Relaxed structures: BaFCl

Films of BaFCl with (100) faces were cut to different thicknesses. Each has the bulk's composition, and bare surfaces. The in-plane lattice was held at the bulk's, and all atoms relaxed.

BaFCl (P4/nmm), relaxed in PBE (VASP):
{"group": "P4/nmm", "origin": 2, "cell": {"a": 4.427, "c": 7.32}, "sites": [["Ba", "2c", 0.25, 0.25, 0.7955], ["Cl", "2c", 0.25, 0.25, 0.3532], ["F", "2a", 0.25, 0.75, 0]]}

The (100) surface of BaFCl (P4/nmm), 4.4 Å film, relaxed in PBE (VASP):
6
Lattice="4.4266 0 0 0 7.3201 0 0 0 15.2133" pbc="T T F"
Cl 0 2.839 6.085
F 2.213 6.774 6.634
Ba 0 5.644 7.261
Ba 2.213 1.677 7.952
F 0 0.546 8.58
Cl 2.213 4.481 9.129

The (100) surface of BaFCl (P4/nmm), 6.6 Å film, relaxed in PBE (VASP) (doubtful):
9
Lattice="4.4266 0 0 0 7.3201 0 0 0 17.4266" pbc="T T F"
F 2.213 6.974 6.307
Cl 0 2.736 6.608
Ba 0 5.853 6.615
F 0 0.063 8.713
Ba 2.213 1.664 8.713
Cl 2.213 4.838 8.713
Cl 0 2.736 10.819
Ba 0 5.853 10.812
F 2.213 6.974 11.119

The (100) surface of BaFCl (P4/nmm), 8.9 Å film, relaxed in PBE (VASP):
12
Lattice="4.4266 0 0 0 7.3201 0 0 0 19.6399" pbc="T T F"
Cl 0 2.578 6.474
F 2.213 6.84 6.476
Ba 0 5.629 6.79
Ba 2.213 1.438 8.485
F 0 7.268 8.74
Cl 2.213 4.684 8.885
Cl 0 2.636 10.755
F 2.213 0.052 10.9
Ba 0 5.882 11.155
Ba 2.213 1.691 12.85
F 0 0.48 13.164
Cl 2.213 4.742 13.166

The (100) surface of BaFCl (P4/nmm), 11.1 Å film, relaxed in PBE (VASP):
15
Lattice="4.4266 0 0 0 7.3201 0 0 0 21.8532" pbc="T T F"
F 2.213 6.948 6.409
Cl 0 2.706 6.539
Ba 0 5.778 6.683
Ba 2.213 1.576 8.604
F 0 0.051 8.677
Cl 2.213 4.779 8.817
F 2.213 0.096 10.927
Cl 0 2.622 10.927
Ba 0 5.936 10.927
Cl 2.213 4.779 13.037
F 0 0.051 13.176
Ba 2.213 1.576 13.249
Ba 0 5.778 15.17
Cl 0 2.706 15.314
F 2.213 6.948 15.444
